Relaxed structures: In7GaP4As4

One point defect at a time was put into In7GaP4As4: In-on-P antisite (next to 1 Ga and 3 In); P-on-As antisite (next to 4 In); O interstitial. The perfect cell has 32 atoms. Its lattice was held, and the atoms relaxed.

In7GaP4As4 (Pmm2), relaxed in r2SCAN:
{"group": "Pmm2", "cell": {"a": 8.411, "b": 8.425, "c": 5.944}, "sites": [["As", "2g", 0, 0.2508, 0.005], ["As", "2h", 0.5, 0.2618, 0.9843], ["Ga", "1d", 0.5, 0.5, 0.741], ["In", "1a", 0, 0, 0.7417], ["In", "1b", 0, 0.5, 0.7443], ["In", "1c", 0.5, 0, 0.742], ["In", "4i", 0.255, 0.2543, 0.2581], ["P", "2e", 0.2514, 0, 0.4954], ["P", "2f", 0.2621, 0.5, 0.5147]]}

In7GaP4As4 (Pmm2), relaxed in PBEsol:
{"group": "Pmm2", "cell": {"a": 8.378, "b": 8.393, "c": 5.917}, "sites": [["As", "2g", 0, 0.2506, 0.005], ["As", "2h", 0.5, 0.2617, 0.9844], ["Ga", "1d", 0.5, 0.5, 0.7405], ["In", "1a", 0, 0, 0.7413], ["In", "1b", 0, 0.5, 0.7439], ["In", "1c", 0.5, 0, 0.7419], ["In", "4i", 0.255, 0.2543, 0.2585], ["P", "2e", 0.2514, 0, 0.4954], ["P", "2f", 0.2618, 0.5, 0.5145]]}

In7GaP4As4 (Pmm2), relaxed in r2SCAN+D3(BJ)-ATM:
{"group": "Pmm2", "cell": {"a": 8.379, "b": 8.394, "c": 5.922}, "sites": [["As", "2g", 0, 0.2508, 0.005], ["As", "2h", 0.5, 0.2619, 0.9842], ["Ga", "1d", 0.5, 0.5, 0.741], ["In", "1a", 0, 0, 0.7417], ["In", "1b", 0, 0.5, 0.7439], ["In", "1c", 0.5, 0, 0.7422], ["In", "4i", 0.2551, 0.2544, 0.2581], ["P", "2e", 0.2514, 0, 0.4953], ["P", "2f", 0.2622, 0.5, 0.5148]]}

A neutral In-on-P antisite (next to 1 Ga and 3 In) in In7GaP4As4 (Pmm2), 32-atom cell, relaxed in r2SCAN:
32
Lattice="-8.4105 0 -5.944 8.4105 0 -5.944 0 -8.4249 -5.944" pbc="T T T"
P 2.116 -8.417 -14.882
P -2.112 -8.295 -14.867
In -4.213 -8.416 -13.418
In 0.012 -8.419 -13.427
In -0.085 -4.212 -13.368
As -4.192 -6.224 -11.952
As 4.182 -6.222 -11.991
As 0.023 -6.329 -11.847
As 0.023 -2.096 -11.847
In -2.107 -6.474 -10.351
In -6.277 -6.287 -10.352
In 6.268 -6.217 -10.399
In -2.107 -1.951 -10.351
In 2.161 -6.304 -10.336
In 2.161 -2.121 -10.336
P 2.346 -4.212 -8.852
P -6.375 -4.212 -8.842
In -2.247 -4.212 -8.794
P 6.202 -4.212 -8.827
Ga -4.456 -4.212 -7.489
In 0.195 -4.212 -7.537
Ga 4.267 -4.212 -7.452
In 4.197 -0.009 -7.474
As -4.229 -2.203 -6.047
As 4.219 -2.201 -6.008
As 0.012 -6.3 -5.945
As 0.012 -2.125 -5.945
In -2.142 -2.208 -4.455
In 2.133 -2.138 -4.408
P -2.112 -0.129 -2.979
P 2.116 -0.008 -2.994
In 0.012 -0.006 -1.539

A neutral In-on-P antisite (next to 1 Ga and 3 In) in In7GaP4As4 (Pmm2), 32-atom cell, relaxed in PBEsol:
32
Lattice="-8.3782 0 -5.9165 8.3782 0 -5.9165 0 -8.3929 -5.9165" pbc="T T T"
P 2.105 -8.386 -14.813
P -2.107 -8.275 -14.8
In -4.198 -8.385 -13.358
In 0.007 -8.39 -13.369
In -0.083 -4.196 -13.314
As -4.175 -6.202 -11.898
As 4.171 -6.2 -11.936
As 0.026 -6.304 -11.797
As 0.026 -2.089 -11.797
In -2.097 -6.438 -10.309
In -6.248 -6.267 -10.302
In 2.153 -6.28 -10.287
In 6.246 -6.197 -10.345
In 2.153 -2.113 -10.287
In -2.097 -1.955 -10.309
P -6.345 -4.196 -8.808
P 2.326 -4.196 -8.815
P 6.177 -4.196 -8.786
In -2.238 -4.196 -8.747
In 0.191 -4.196 -7.49
Ga -4.444 -4.196 -7.441
Ga 4.244 -4.196 -7.418
In 4.18 -0.008 -7.442
As -4.207 -2.193 -6.019
As 4.204 -2.191 -5.981
As 0.013 -6.278 -5.914
As 0.013 -2.115 -5.914
In -2.132 -2.196 -4.429
In 2.13 -2.126 -4.385
P -2.107 -0.118 -2.967
P 2.105 -0.007 -2.98
In 0.007 -0.003 -1.536

A neutral In-on-P antisite (next to 1 Ga and 3 In) in In7GaP4As4 (Pmm2), 32-atom cell, relaxed in r2SCAN+D3(BJ)-ATM:
32
Lattice="-8.3786 0 -5.9218 8.3786 0 -5.9218 0 -8.3936 -5.9218" pbc="T T T"
P 2.108 -8.385 -14.827
P -2.104 -8.261 -14.81
In -4.198 -8.383 -13.367
In 0.012 -8.387 -13.377
In -0.087 -4.197 -13.316
As -4.174 -6.2 -11.905
As 4.167 -6.198 -11.949
As 0.024 -6.305 -11.801
As 0.024 -2.088 -11.801
In 6.245 -6.192 -10.362
In -2.098 -6.451 -10.309
In -6.253 -6.263 -10.314
In 2.155 -6.28 -10.297
In 2.155 -2.114 -10.297
In -2.098 -1.943 -10.309
P -6.356 -4.197 -8.81
In -2.243 -4.197 -8.762
P 2.34 -4.197 -8.819
P 6.177 -4.197 -8.794
Ga -4.444 -4.197 -7.461
In 0.193 -4.197 -7.515
Ga 4.252 -4.197 -7.421
In 4.181 -0.011 -7.445
As -4.212 -2.195 -6.028
As 4.204 -2.194 -5.983
As 0.012 -6.275 -5.925
As 0.012 -2.119 -5.925
In -2.133 -2.202 -4.441
In 2.125 -2.13 -4.392
P -2.104 -0.133 -2.967
P 2.108 -0.008 -2.983
In 0.012 -0.007 -1.534

A neutral P-on-As antisite (next to 4 In) in In7GaP4As4 (Pmm2), 32-atom cell, relaxed in r2SCAN:
32
Lattice="-8.4105 0 -5.944 8.4105 0 -5.944 0 -8.4249 -5.944" pbc="T T T"
P -2.107 -8.418 -14.899
P 2.107 -8.418 -14.899
In -4.2 -8.421 -13.428
In 4.2 -8.421 -13.428
In 0 -4.205 -13.41
As -4.218 -6.22 -11.979
As 4.218 -6.22 -11.979
As 0 -6.311 -11.859
As 0 -2.1 -11.86
In -6.315 -6.282 -10.389
In -2.151 -6.283 -10.353
In 2.151 -6.283 -10.353
In 6.315 -6.282 -10.389
In -2.141 -2.148 -10.349
In 2.141 -2.148 -10.349
P -2.105 -8.418 -8.931
P 2.105 -8.418 -8.931
P -6.212 -4.221 -8.84
P -2.197 -4.219 -8.819
P 2.197 -4.219 -8.819
P 6.212 -4.221 -8.84
Ga -4.208 -4.219 -7.488
Ga 4.208 -4.219 -7.488
In 0 -0.007 -7.48
In 0 -8.377 -7.441
In 0 -4.257 -7.429
As -4.205 -2.206 -6.037
As 4.205 -2.206 -6.037
P 0 -6.309 -5.916
As 0 -2.125 -5.915
In -2.141 -2.138 -4.404
In 2.141 -2.138 -4.404

A neutral P-on-As antisite (next to 4 In) in In7GaP4As4 (Pmm2), 32-atom cell, relaxed in PBEsol:
32
Lattice="-8.3782 0 -5.9165 8.3782 0 -5.9165 0 -8.3929 -5.9165" pbc="T T T"
P -2.099 -8.385 -14.831
P 2.099 -8.385 -14.831
In -4.184 -8.389 -13.367
In 4.184 -8.389 -13.367
In 0 -4.188 -13.35
As -4.202 -6.197 -11.922
As 4.202 -6.197 -11.922
As 0 -6.288 -11.805
As 0 -2.09 -11.805
In -6.293 -6.259 -10.341
In -2.143 -6.259 -10.303
In 2.143 -6.259 -10.303
In 6.293 -6.259 -10.341
In -2.132 -2.14 -10.299
In 2.132 -2.14 -10.299
P -2.096 -8.386 -8.889
P 2.096 -8.386 -8.889
P -6.191 -4.206 -8.801
P -2.186 -4.204 -8.778
P 2.186 -4.204 -8.778
P 6.191 -4.206 -8.801
Ga -4.192 -4.203 -7.456
Ga 4.192 -4.203 -7.456
In 0 -8.343 -7.407
In 0 -4.242 -7.395
In 0 -0.007 -7.448
As -4.189 -2.197 -6.009
As 4.189 -2.197 -6.009
P 0 -6.286 -5.889
As 0 -2.116 -5.888
In -2.133 -2.129 -4.381
In 2.133 -2.129 -4.381

A neutral P-on-As antisite (next to 4 In) in In7GaP4As4 (Pmm2), 32-atom cell, relaxed in r2SCAN+D3(BJ)-ATM:
32
Lattice="-8.3786 0 -5.9218 8.3786 0 -5.9218 0 -8.3936 -5.9218" pbc="T T T"
P -2.1 -8.386 -14.844
P 2.1 -8.386 -14.844
In -4.184 -8.39 -13.377
In 4.184 -8.39 -13.377
In 0 -4.189 -13.361
As -4.202 -6.196 -11.934
As 4.202 -6.196 -11.934
As 0 -6.287 -11.815
As 0 -2.092 -11.816
In -6.291 -6.259 -10.35
In 6.291 -6.259 -10.35
In -2.143 -6.259 -10.315
In 2.143 -6.259 -10.315
In -2.133 -2.14 -10.31
In 2.133 -2.14 -10.31
P -2.097 -8.387 -8.898
P 2.097 -8.387 -8.898
P -6.188 -4.205 -8.806
P -2.189 -4.204 -8.785
P 2.189 -4.204 -8.785
P 6.188 -4.205 -8.806
Ga -4.192 -4.203 -7.46
Ga 4.192 -4.203 -7.46
In 0 -0.007 -7.452
In 0 -8.345 -7.413
In 0 -4.241 -7.403
As -4.189 -2.198 -6.015
As 4.189 -2.198 -6.015
P 0 -6.285 -5.894
As 0 -2.118 -5.893
In -2.133 -2.13 -4.387
In 2.133 -2.13 -4.387

A neutral O interstitial in In7GaP4As4 (Pmm2), 32-atom cell, relaxed in r2SCAN:
33
Lattice="-8.4105 0 -5.944 8.4105 0 -5.944 0 -8.4249 -5.944" pbc="T T T"
In -4.208 -8.42 -13.384
In -0.059 -8.419 -13.405
In 0.006 -4.194 -13.442
As -4.343 -6.146 -12.068
As 4.163 -6.222 -11.998
As 0.042 -6.269 -11.899
As -0.062 -2.104 -11.88
In -2.192 -5.843 -10.665
In 6.231 -6.357 -10.393
In 2.085 -2.104 -10.392
In -6.308 -6.284 -10.337
In 2.137 -6.275 -10.333
In -2.184 -2.128 -10.341
O -2.406 -7.815 -10.106
P 2.112 -8.42 -8.93
P -6.23 -4.195 -8.854
P 2.133 -4.166 -8.881
P -2.151 -0.019 -8.936
P 2.064 0.001 -8.929
P 6.164 -4.387 -8.782
P -2.235 -4.164 -8.784
Ga -4.268 -4.197 -7.479
Ga 4.1 -4.187 -7.547
In -0.009 -4.195 -7.446
In 4.126 -0.046 -7.421
As -4.226 -2.213 -6.015
As 4.157 -2.245 -6.014
As -0.024 -6.32 -5.929
As -0.06 -2.105 -5.889
In -2.181 -2.396 -4.368
In 2.099 -2.125 -4.411
P -2.202 -0.329 -2.909
In -0.03 -0.001 -1.566

A neutral O interstitial in In7GaP4As4 (Pmm2), 32-atom cell, relaxed in PBEsol:
33
Lattice="-8.3782 0 -5.9165 8.3782 0 -5.9165 0 -8.3929 -5.9165" pbc="T T T"
In 0.011 -4.176 -13.379
In -4.186 -8.386 -13.315
In -0.064 -8.383 -13.34
As -4.332 -6.12 -12.008
As 4.145 -6.197 -11.943
As 0.047 -6.242 -11.838
As -0.068 -2.088 -11.83
In -2.183 -5.809 -10.613
In -6.288 -6.262 -10.281
In 2.134 -6.252 -10.275
In 6.207 -6.34 -10.348
In -2.175 -2.126 -10.286
In 2.071 -2.091 -10.346
O -2.39 -7.805 -10.109
P 2.11 -8.389 -8.882
P -2.143 -0.021 -8.894
P 2.05 0 -8.882
P -6.208 -4.175 -8.818
P 2.12 -4.145 -8.844
P 6.145 -4.39 -8.729
P -2.223 -4.148 -8.732
In -0.035 -8.39 -7.49
Ga 4.081 -4.167 -7.516
Ga -4.256 -4.176 -7.444
In -0.005 -4.174 -7.406
In 4.113 -0.041 -7.393
As -4.207 -2.203 -5.98
As 4.147 -2.231 -5.988
As -0.022 -6.299 -5.905
As -0.064 -2.092 -5.855
In 2.094 -2.111 -4.391
In -2.172 -2.41 -4.338
P -2.197 -0.329 -2.914

A neutral O interstitial in In7GaP4As4 (Pmm2), 32-atom cell, relaxed in r2SCAN+D3(BJ)-ATM:
33
Lattice="-8.3786 0 -5.9218 8.3786 0 -5.9218 0 -8.3936 -5.9218" pbc="T T T"
In -0.058 -8.386 -13.354
In 0.007 -4.179 -13.39
In -4.187 -8.388 -13.327
As 4.148 -6.197 -11.953
As -4.331 -6.118 -12.027
As 0.043 -6.247 -11.848
As -0.065 -2.089 -11.842
In -2.187 -5.822 -10.626
In 6.208 -6.337 -10.355
In 2.074 -2.092 -10.358
In -6.281 -6.261 -10.295
In 2.133 -6.251 -10.29
In -2.174 -2.124 -10.3
O -2.421 -7.796 -10.086
P 2.11 -8.389 -8.894
P 2.124 -4.146 -8.851
P -2.141 -0.021 -8.902
P 2.058 0 -8.894
P -6.205 -4.179 -8.819
P 6.142 -4.377 -8.745
P -2.226 -4.153 -8.747
In -0.031 -8.386 -7.492
Ga -4.251 -4.18 -7.45
Ga 4.083 -4.167 -7.523
In -0.007 -4.179 -7.418
In 4.112 -0.045 -7.39
As -4.207 -2.206 -5.99
As 4.142 -2.237 -5.99
As -0.021 -6.296 -5.906
As -0.059 -2.096 -5.865
In 2.091 -2.116 -4.393
In -2.17 -2.394 -4.349
P -2.197 -0.327 -2.903
